Relaxed structures: K2NaAlF6

Biaxial strain was applied to K2NaAlF6 in the (111) plane. Positive strain is tensile. The atoms and the rest of the lattice relaxed, so that the only stress is the imposed one.

K2NaAlF6 (Fm-3m), relaxed in PBE (VASP):
{"group": "Fm-3m", "cell": {"a": 8.257}, "sites": [["Al", "4a", 0, 0, 0], ["F", "24e", 0, 0, 0.2227], ["K", "8c", 0.25, 0.25, 0.25], ["Na", "4b", 0, 0, 0.5]]}

K2NaAlF6 (Fm-3m), relaxed in PBE+D3 (CP2K):
{"group": "Fm-3m", "cell": {"a": 8.246}, "sites": [["Al", "4a", 0, 0, 0], ["F", "24e", 0, 0, 0.2225], ["K", "8c", 0.25, 0.25, 0.25], ["Na", "4b", 0, 0, 0.5]]}

K2NaAlF6 (Fm-3m), -0.75% biaxial strain in the (111) plane, relaxed in PBE (VASP):
{"group": "R-3m", "cell": {"a": 5.796, "c": 14.376}, "sites": [["Al", "3a", 0, 0, 0], ["F", "18h", 0.0349, 0.5175, 0.7406], ["K", "6c", 0, 0, 0.25], ["Na", "3b", 0, 0, 0.5]]}

K2NaAlF6 (Fm-3m), -0.75% biaxial strain in the (111) plane, relaxed in PBE+D3 (CP2K):
{"group": "R-3m", "cell": {"a": 5.788, "c": 14.349}, "sites": [["Al", "3a", 0, 0, 0], ["F", "18h", 0.0353, 0.5176, 0.7406], ["K", "6c", 0, 0, 0.2499], ["Na", "3b", 0, 0, 0.5]]}

K2NaAlF6 (Fm-3m), +0.75% biaxial strain in the (111) plane, relaxed in PBE (VASP):
{"group": "R-3m", "cell": {"a": 5.884, "c": 14.227}, "sites": [["Al", "3a", 0, 0, 0], ["F", "18h", 0.038, 0.519, 0.7412], ["K", "6c", 0, 0, 0.25], ["Na", "3b", 0, 0, 0.5]]}

K2NaAlF6 (Fm-3m), +0.75% biaxial strain in the (111) plane, relaxed in PBE+D3 (CP2K):
{"group": "R-3m", "cell": {"a": 5.876, "c": 14.217}, "sites": [["Al", "3a", 0, 0, 0], ["F", "18h", 0.038, 0.519, 0.7411], ["K", "6c", 0, 0, 0.2501], ["Na", "3b", 0, 0, 0.5]]}

K2NaAlF6 (Fm-3m), +1.5% biaxial strain in the (111) plane, relaxed in PBE (VASP):
{"group": "R-3m", "cell": {"a": 5.928, "c": 14.159}, "sites": [["Al", "3a", 0, 0, 0], ["F", "18h", 0.0395, 0.5197, 0.7415], ["K", "6c", 0, 0, 0.2499], ["Na", "3b", 0, 0, 0.5]]}

K2NaAlF6 (Fm-3m), +1.5% biaxial strain in the (111) plane, relaxed in PBE+D3 (CP2K):
{"group": "R-3m", "cell": {"a": 5.92, "c": 14.15}, "sites": [["Al", "3a", 0, 0, 0], ["F", "18h", 0.0396, 0.5198, 0.7414], ["K", "6c", 0, 0, 0.2502], ["Na", "3b", 0, 0, 0.5]]}

K2NaAlF6 (Fm-3m), +1.5% biaxial strain in the (111) plane, other dimensions held, relaxed in PBE (VASP):
{"group": "R-3m", "cell": {"a": 5.928, "c": 14.305}, "sites": [["Al", "3a", 0, 0, 0], ["F", "18h", 0.0394, 0.5197, 0.741], ["K", "6c", 0, 0, 0.2498], ["Na", "3b", 0, 0, 0.5]]}

K2NaAlF6 (Fm-3m), +1.5% biaxial strain in the (111) plane, other dimensions held, relaxed in PBE+D3 (CP2K):
{"group": "R-3m", "cell": {"a": 5.92, "c": 14.286}, "sites": [["Al", "3a", 0, 0, 0], ["F", "18h", 0.0395, 0.5197, 0.7409], ["K", "6c", 0, 0, 0.2501], ["Na", "3b", 0, 0, 0.5]]}
